Relaxed structures: MgRh2Bi4

In MgRh2Bi4, one Mg atom in 4 was replaced by Ag or Pb. All runs used one cell of 28 atoms, in which the atoms and the lattice relaxed.

MgRh2Bi4 (R-3m), relaxed in PBEsol:
{"group": "R-3m", "cell": {"a": 4.513, "c": 28.489}, "sites": [["Bi", "6c", 0, 0, 0.2025], ["Bi", "6c", 0, 0, 0.3888], ["Mg", "3a", 0, 0, 0], ["Rh", "6c", 0, 0, 0.0953]]}

MgRh2Bi4 (R-3m), relaxed in HSE06:
{"group": "R-3m", "cell": {"a": 4.502, "c": 28.824}, "sites": [["Bi", "6c", 0, 0, 0.2032], ["Bi", "6c", 0, 0, 0.3888], ["Mg", "3a", 0, 0, 0], ["Rh", "6c", 0, 0, 0.0945]]}

Ag substituting for Mg in MgRh2Bi4 (R-3m), 1 in 4, relaxed in r2SCAN:
{"group": "R-3m", "cell": {"a": 9.015, "c": 29.097}, "sites": [["Ag", "3a", 0, 0, 0], ["Bi", "6c", 0, 0, 0.2042], ["Bi", "6c", 0, 0, 0.3873], ["Bi", "18h", 0.0028, 0.5014, 0.2025], ["Bi", "18h", 0.0068, 0.5034, 0.6116], ["Mg", "9e", 0, 0.5, 0], ["Rh", "6c", 0, 0, 0.0996], ["Rh", "18h", 0.0012, 0.5006, 0.0938]]}

Ag substituting for Mg in MgRh2Bi4 (R-3m), 1 in 4, relaxed in PBEsol:
{"group": "R-3m", "cell": {"a": 9.006, "c": 28.501}, "sites": [["Ag", "3a", 0, 0, 0], ["Bi", "6c", 0, 0, 0.2041], ["Bi", "6c", 0, 0, 0.3879], ["Bi", "18h", 0.002, 0.501, 0.202], ["Bi", "18h", 0.0077, 0.5039, 0.6118], ["Mg", "9e", 0, 0.5, 0], ["Rh", "6c", 0, 0, 0.0998], ["Rh", "18h", 0.0008, 0.5004, 0.0948]]}

Ag substituting for Mg in MgRh2Bi4 (R-3m), 1 in 4, relaxed in HSE06:
{"group": "R-3m", "cell": {"a": 8.994, "c": 28.824}, "sites": [["Ag", "3a", 0, 0, 0], ["Bi", "6c", 0, 0, 0.2043], ["Bi", "6c", 0, 0, 0.3875], ["Bi", "18h", 0.0034, 0.5017, 0.2024], ["Bi", "18h", 0.0083, 0.5041, 0.6108], ["Mg", "9e", 0, 0.5, 0], ["Rh", "6c", 0, 0, 0.101], ["Rh", "18h", 0.0013, 0.5006, 0.0939]]}

Pb substituting for Mg in MgRh2Bi4 (R-3m), 1 in 4, relaxed in r2SCAN:
{"group": "R-3m", "cell": {"a": 9.183, "c": 28.615}, "sites": [["Bi", "6c", 0, 0, 0.2003], ["Bi", "6c", 0, 0, 0.3892], ["Bi", "18h", 0.0017, 0.5009, 0.2031], ["Bi", "18h", 0.0129, 0.5065, 0.3912], ["Mg", "9e", 0, 0.5, 0], ["Pb", "3a", 0, 0, 0], ["Rh", "6c", 0, 0, 0.0955], ["Rh", "18h", 0.0019, 0.5009, 0.0954]]}

Pb substituting for Mg in MgRh2Bi4 (R-3m), 1 in 4, relaxed in PBEsol:
{"group": "R-3m", "cell": {"a": 9.157, "c": 28.195}, "sites": [["Bi", "6c", 0, 0, 0.2002], ["Bi", "6c", 0, 0, 0.3897], ["Bi", "18h", 0.0015, 0.5007, 0.2027], ["Bi", "18h", 0.0123, 0.5061, 0.3915], ["Mg", "9e", 0, 0.5, 0], ["Pb", "3a", 0, 0, 0], ["Rh", "6c", 0, 0, 0.0959], ["Rh", "18h", 0.0018, 0.5009, 0.0961]]}

Pb substituting for Mg in MgRh2Bi4 (R-3m), 1 in 4, relaxed in HSE06:
{"group": "R-3m", "cell": {"a": 9.152, "c": 28.389}, "sites": [["Bi", "6c", 0, 0, 0.2003], ["Bi", "6c", 0, 0, 0.3897], ["Bi", "18h", 0.0019, 0.5009, 0.2032], ["Bi", "18h", 0.0124, 0.5062, 0.3916], ["Mg", "9e", 0, 0.5, 0], ["Pb", "3a", 0, 0, 0], ["Rh", "6c", 0, 0, 0.0953], ["Rh", "18h", 0.002, 0.501, 0.0954]]}
